Relaxed structures: Cu2AsBr

A uniaxial stress strained Cu2AsBr along [11-20]. Positive strain is tensile. The atoms and the rest of the lattice relaxed, so that the only stress is the imposed one.

Cu2AsBr (P3m1), relaxed in PBEsol (GPAW):
{"group": "P3m1", "cell": {"a": 3.553, "c": 7.255}, "sites": [["As", "1a", 0, 0, 0.3492], ["Br", "1b", "1/3", "2/3", 0.8493], ["Cu", "1a", 0, 0, 0.0392], ["Cu", "1b", "1/3", "2/3", 0.514]]}

Cu2AsBr (P3m1), -3% uniaxial strain along [11-20], relaxed in PBEsol (GPAW):
{"group": "Cm", "cell": {"a": 6.286, "b": 3.447, "c": 7.274, "beta": 90.11}, "sites": [["As", "2a", 0.3278, 0, 0.6512], ["Br", "2a", 0.0069, 0, 0.1513], ["Cu", "2a", 0.0022, 0, 0.4853], ["Cu", "2a", 0.3298, 0, 0.9604]]}

Cu2AsBr (P3m1), -1.5% uniaxial strain along [11-20], relaxed in PBEsol (GPAW):
{"group": "Cm", "cell": {"a": 6.22, "b": 3.5, "c": 7.265, "beta": 90.06}, "sites": [["As", "2a", 0.3305, 0, 0.651], ["Br", "2a", 0.0036, 0, 0.151], ["Cu", "2a", 0.001, 0, 0.4856], ["Cu", "2a", 0.3316, 0, 0.9606]]}

Cu2AsBr (P3m1), +1.5% uniaxial strain along [11-20], relaxed in PBEsol (GPAW):
{"group": "Cm", "cell": {"a": 6.087, "b": 3.607, "c": 7.245, "beta": 90.09}, "sites": [["As", "2a", 0.1635, 0.5, 0.6505], ["Br", "2a", 0.0039, 0, 0.1503], ["Cu", "2a", 0.0009, 0, 0.4864], ["Cu", "2a", 0.165, 0.5, 0.9611]]}

Cu2AsBr (P3m1), +3% uniaxial strain along [11-20], relaxed in PBEsol (GPAW):
{"group": "Cm", "cell": {"a": 6.023, "b": 3.66, "c": 7.232, "beta": 90.2}, "sites": [["As", "2a", 0.1602, 0.5, 0.6502], ["Br", "2a", 0.008, 0, 0.1499], ["Cu", "2a", 0.0016, 0, 0.4868], ["Cu", "2a", 0.1636, 0.5, 0.9614]]}

Cu2AsBr (P3m1), +3% uniaxial strain along [11-20], other dimensions held, relaxed in PBEsol (GPAW):
{"group": "Cm", "cell": {"a": 6.155, "b": 3.66, "c": 7.254, "beta": 90.0}, "sites": [["As", "2a", 0.1631, 0.5, 0.3503], ["Br", "2a", 0.0041, 0, 0.8515], ["Cu", "2a", 0.0012, 0, 0.5113], ["Cu", "2a", 0.1649, 0.5, 0.0387]]}
